Si2P2S (Cmc21)

The starting structure is that of Si2N2O (Cmc2_1), with O replaced by S and N replaced by P.

How was it computed?
Structure relaxed by PBEsol in the program GPAW. Also run on that structure: the hybrid HSE06 (VASP) and GLLB-SC (GPAW). Relaxed separately: the machine-learned potential SevenNet-0.

Computing times, on virtual CPUs of a shared server
Method | k-points | One run
PBEsol (GPAW) | 5×5×4 | 69 s on 2 CPUs
GLLB-SC (GPAW) | 5×5×4 | 94 s on 2 CPUs
HSE06 (VASP) | 3×3×2 | not given
SevenNet-0 | n/a | under 1 s on 1 CPU
One run is the wall time to compute the 10-atom cell from scratch, at fixed geometry with those k-points, plus any analysis of its bands, orbitals and charges, which differs between methods.

The HSE06 k-mesh misses a band edge, which was reached by a step of 0.43 eV along the PBEsol bands. The formation energy's elemental references include orthorhombic P and the S8 molecule. In PBEsol, the conduction edge lies off the points of symmetry and was only roughly located, which at times puts the electron mass 10% or more off.

Where are the atoms?
data_Si2P2S
_symmetry_space_group_name_H-M 'Cmc21'
_symmetry_Int_Tables_number 36
_cell_length_a 10.586
_cell_length_b 6.263
_cell_length_c 5.902
_cell_angle_alpha 90
_cell_angle_beta 90
_cell_angle_gamma 90
loop_
_atom_site_label
_atom_site_fract_x
_atom_site_fract_y
_atom_site_fract_z
Si1 0.1659 0.1612 0.2711
P1 0.3457 0.3186 0.1554
S1 0 0.3207 0.1397

Si has 3 P at 2.25 to 2.28 and 1 S at 2.16 Å.

What does the calculation predict?
Band gap (eV): PBEsol gives 1.22, HSE06 gives 2.07, GLLB-SC gives 2.27
Formation energy (eV/atom): PBEsol gives −0.271, SevenNet-0 gives −0.313
Volume per atom (Å³): PBEsol gives 19.57, SevenNet-0 gives 20.14
Bulk modulus (GPa): PBEsol gives 41, SevenNet-0 gives 35
Harmonic-mean electron mass (m_e): PBEsol gives 0.341, GLLB-SC gives 0.365
Harmonic-mean hole mass (m_e): PBEsol gives 0.43, GLLB-SC gives 0.47

In PBEsol the gap is indirect.

What is known of its stability?
At 0 K, PBEsol finds no imaginary vibration at the zone centre.